Relaxed structures: WMo2Se2Te4

In WMo2Se2Te4, one W atom in 4 was replaced by V or Sb. All runs used one cell of 36 atoms, in which the atoms and the lattice relaxed.

WMo2Se2Te4 (P-6m2), relaxed in optPBE-vdW (VASP):
{"group": "P-6m2", "cell": {"a": 3.496, "c": 21.949}, "sites": [["Mo", "2h", "1/3", "2/3", 0.3181], ["Se", "2h", "1/3", "2/3", 0.0746], ["Te", "2g", 0, 0, 0.2339], ["Te", "2g", 0, 0, 0.4023], ["W", "1a", 0, 0, 0]]}

V substituting for W in WMo2Se2Te4 (P-6m2), 1 in 4, relaxed in r2SCAN+rVV10 (our DFT code):
{"group": "P-6m2", "cell": {"a": 6.92, "c": 21.358}, "sites": [["Mo", "2g", 0, 0, 0.3153], ["Mo", "6n", 0.5, 0.0001, 0.3153], ["Se", "2g", 0, 0, 0.0748], ["Se", "6n", 0.0043, 0.5021, 0.0738], ["Te", "2h", "1/3", "2/3", 0.2299], ["Te", "2h", "1/3", "2/3", 0.4008], ["Te", "6n", 0.3333, 0.1666, 0.4008], ["Te", "6n", 0.3335, 0.1667, 0.2298], ["V", "1c", "1/3", "2/3", 0], ["W", "3j", 0.334, 0.167, 0]]}

V substituting for W in WMo2Se2Te4 (P-6m2), 1 in 4, relaxed in rVV10 (our DFT code):
{"group": "P-6m2", "cell": {"a": 7.03, "c": 21.349}, "sites": [["Mo", "2g", 0, 0, 0.3169], ["Mo", "6n", 0.5, 0.0001, 0.3169], ["Se", "2g", 0, 0, 0.0762], ["Se", "6n", 0.0045, 0.5022, 0.0752], ["Te", "2h", "1/3", "2/3", 0.23], ["Te", "2h", "1/3", "2/3", 0.4039], ["Te", "6n", 0.3333, 0.1666, 0.4039], ["Te", "6n", 0.3335, 0.1667, 0.2299], ["V", "1c", "1/3", "2/3", 0], ["W", "3j", 0.3342, 0.1671, 0]]}

V substituting for W in WMo2Se2Te4 (P-6m2), 1 in 4, relaxed in optPBE-vdW (VASP):
{"group": "P-6m2", "cell": {"a": 7.009, "c": 21.767}, "sites": [["Mo", "2g", 0, 0, 0.3167], ["Mo", "6n", 0.5, 0.0001, 0.3168], ["Se", "2g", 0, 0, 0.0745], ["Se", "6n", 0.0041, 0.5021, 0.0734], ["Te", "2h", "1/3", "2/3", 0.232], ["Te", "2h", "1/3", "2/3", 0.4016], ["Te", "6n", 0.3333, 0.1666, 0.4016], ["Te", "6n", 0.3335, 0.1667, 0.2319], ["V", "1c", "1/3", "2/3", 0], ["W", "3j", 0.3341, 0.1671, 0]]}

Sb substituting for W in WMo2Se2Te4 (P-6m2), 1 in 4, spin-polarized, relaxed in r2SCAN+rVV10 (our DFT code):
{"group": "P-6m2", "cell": {"a": 7.043, "c": 21.321}, "sites": [["Mo", "2g", 0, 0, 0.316], ["Mo", "6n", 0, 0.5, 0.3159], ["Sb", "1c", "1/3", "2/3", 0], ["Se", "2g", 0, 0, 0.0734], ["Se", "6n", 0.5109, 0.0219, 0.0769], ["Te", "2h", "1/3", "2/3", 0.2313], ["Te", "2h", "1/3", "2/3", 0.4004], ["Te", "6n", 0.3331, 0.1665, 0.2314], ["Te", "6n", 0.3335, 0.1667, 0.4004], ["W", "3j", 0.3416, 0.1708, 0]]}

Sb substituting for W in WMo2Se2Te4 (P-6m2), 1 in 4, spin-polarized, relaxed in rVV10 (our DFT code):
{"group": "P-6m2", "cell": {"a": 7.16, "c": 21.265}, "sites": [["Mo", "2g", 0, 0, 0.3176], ["Mo", "6n", 0.0001, 0.5001, 0.3173], ["Sb", "1c", "1/3", "2/3", 0], ["Se", "2g", 0, 0, 0.075], ["Se", "6n", 0.5121, 0.0241, 0.0788], ["Te", "2h", "1/3", "2/3", 0.231], ["Te", "2h", "1/3", "2/3", 0.4034], ["Te", "6n", 0.3328, 0.1664, 0.2313], ["Te", "6n", 0.3336, 0.1668, 0.4035], ["W", "3j", 0.3415, 0.1708, 0]]}

Sb substituting for W in WMo2Se2Te4 (P-6m2), 1 in 4, spin-polarized, relaxed in optPBE-vdW (VASP):
{"group": "P-6m2", "cell": {"a": 7.136, "c": 21.721}, "sites": [["Mo", "2g", 0, 0, 0.3175], ["Mo", "6n", 0.0001, 0.5, 0.3173], ["Sb", "1c", "1/3", "2/3", 0], ["Se", "2g", 0, 0, 0.0732], ["Se", "6n", 0.5119, 0.0238, 0.0768], ["Te", "2h", "1/3", "2/3", 0.2333], ["Te", "2h", "1/3", "2/3", 0.4012], ["Te", "6n", 0.3331, 0.1665, 0.2335], ["Te", "6n", 0.3335, 0.1668, 0.4013], ["W", "3j", 0.3412, 0.1706, 0]]}
